Relaxed structures: GeSi3

Biaxial strain was applied to GeSi3 in the (100) plane. Positive strain is tensile. Indices refer to the conventional cell of the ordered crystal (P-4m2). On the cubic axes of the simpler crystal in which Si and Ge aren't told apart, (100) is of the type {110}. The atoms and the rest of the lattice relaxed, so that the only stress is the imposed one.

GeSi3 (P-4m2), +1.2% biaxial strain in the (100) plane, relaxed in PBEsol (Quantum ESPRESSO):
{"group": "Pmm2", "cell": {"a": 3.858, "b": 3.926, "c": 5.542}, "sites": [["Ge", "1d", 0.5, 0.5, 0.4989], ["Si", "1a", 0, 0, 0.9989], ["Si", "1b", 0, 0.5, 0.7562], ["Si", "1c", 0.5, 0, 0.246]]}

GeSi3 (P-4m2), +2.4% biaxial strain in the (100) plane, relaxed in PBEsol (Quantum ESPRESSO):
{"group": "Pmm2", "cell": {"a": 3.839, "b": 3.973, "c": 5.608}, "sites": [["Ge", "1d", 0.5, 0.5, 0.4979], ["Si", "1a", 0, 0, 0.9981], ["Si", "1b", 0, 0.5, 0.7572], ["Si", "1c", 0.5, 0, 0.2469]]}

GeSi3 (P-4m2), +3.6% biaxial strain in the (100) plane, relaxed in PBEsol (Quantum ESPRESSO):
{"group": "Pmm2", "cell": {"a": 3.823, "b": 4.019, "c": 5.673}, "sites": [["Ge", "1d", 0.5, 0.5, 0.4971], ["Si", "1a", 0, 0, 0.9974], ["Si", "1b", 0, 0.5, 0.7579], ["Si", "1c", 0.5, 0, 0.2476]]}

GeSi3 (P-4m2), +3.6% biaxial strain in the (100) plane, other dimensions held, relaxed in PBEsol (Quantum ESPRESSO):
{"group": "Pmm2", "cell": {"a": 3.88, "b": 4.019, "c": 5.673}, "sites": [["Ge", "1d", 0.5, 0.5, 0.4981], ["Si", "1a", 0, 0, 0.9982], ["Si", "1b", 0, 0.5, 0.7571], ["Si", "1c", 0.5, 0, 0.2466]]}
